Relaxed structures: Ni3Se4

In Ni3Se4, every Ni atom was replaced by Ti, Cr, Fe or Co. Each began in the structure of Ni3Se4, and the atoms and the lattice relaxed within its symmetry.

Cr3Se4 (C2/m), held on the lattice of Ni3Se4, spin-polarized, relaxed in PBEsol (VASP):
{"group": "C2/m", "cell": {"a": 11.693, "b": 3.634, "c": 6.122, "beta": 120.7}, "sites": [["Cr", "2a", 0, 0, 0], ["Cr", "4i", 0.2417, 0.5, 0.7162], ["Se", "4i", 0.1102, 0, 0.4524], ["Se", "4i", 0.1301, 0.5, 0.9663]]}
